Relaxed structures: Ge2STe

One point defect at a time was put into Ge2STe: S vacancy; Te-on-Ge antisite (6-fold site); Ge interstitial. The perfect cell has 28 atoms. Its lattice was held, and the atoms relaxed.

A neutral S vacancy in Ge2STe (R3m), 28-atom cell, relaxed in PBEsol (GPAW):
{"group": "R3", "cell": {"a": 10.503, "c": 19.7}, "sites": [["Ge", "3a", 0, 0, 0.4368], ["Ge", "3a", 0, 0, 0.9192], ["Ge", "9b", 0.0408, 0.2326, 0.11], ["Ge", "9b", 0.0508, 0.2398, 0.5864], ["Ge", "9b", 0.1389, 0.7117, 0.4364], ["Ge", "9b", 0.1485, 0.7069, 0.9165], ["S", "9b", 0.0454, 0.2376, 0.8333], ["S", "9b", 0.1464, 0.719, 0.1664], ["Te", "3a", 0, 0, 0.6696], ["Te", "9b", 0.0402, 0.24, 0.3389], ["Te", "9b", 0.1348, 0.7063, 0.6657]]}

A neutral Te-on-Ge antisite (6-fold site) in Ge2STe (R3m), 28-atom cell, relaxed in PBEsol (GPAW):
{"group": "R3", "cell": {"a": 10.503, "c": 19.7}, "sites": [["Ge", "3a", 0, 0, 0.7215], ["Ge", "9b", 0.0383, 0.2326, 0.8718], ["Ge", "9b", 0.0548, 0.2338, 0.3874], ["Ge", "9b", 0.1295, 0.6961, 0.726], ["Ge", "9b", 0.15, 0.7168, 0.2055], ["S", "3a", 0, 0, 0.4537], ["S", "9b", 0.0549, 0.453, 0.7869], ["S", "9b", 0.1337, 0.7153, 0.4528], ["Te", "3a", 0, 0, 0.1894], ["Te", "3a", 0, 0, 0.9552], ["Te", "9b", 0.0473, 0.2392, 0.6262], ["Te", "9b", 0.1373, 0.722, 0.9546]]}

A neutral Ge interstitial in Ge2STe (R3m), 28-atom cell, relaxed in PBEsol (GPAW):
29
Lattice="-3.9697 -4.5839 6.5668 5.9546 -1.146 6.5668 -1.9849 5.7298 6.5668" pbc="T T T"
S -0.157 -0.193 4.885
S -1.325 3.915 5.214
Ge 1.942 -1.164 6.353
Ge -2.02 -1.145 6.35
Ge 0.143 2.328 6.499
Te 3.897 -2.438 8.012
Te -1.911 1.134 8.027
Te 2.005 0.933 8.113
Te -0.076 -2.363 8.161
Te -0.111 4.542 8.277
Te -4.022 -2.248 8.44
Ge 4.011 -0.274 9.929
Ge -3.932 0.189 9.942
Ge 1.935 -3.391 10.018
Ge -1.993 -3.339 10.034
Ge 1.836 3.705 10.027
Ge -0.08 0.016 10.09
Ge -2.07 3.413 10.06
Ge 2.823 1.624 11.06
S 1.887 -1.398 11.437
S -0.345 2.132 11.423
S -4.036 2.335 11.439
S 0.031 -4.693 11.492
S -1.856 -1.232 11.487
Ge -2.117 1.208 12.933
Ge -0.08 -2.322 12.986
Ge 1.991 -5.516 13.066
Ge 1.834 0.964 13.233
Te -0.191 -0.161 14.827
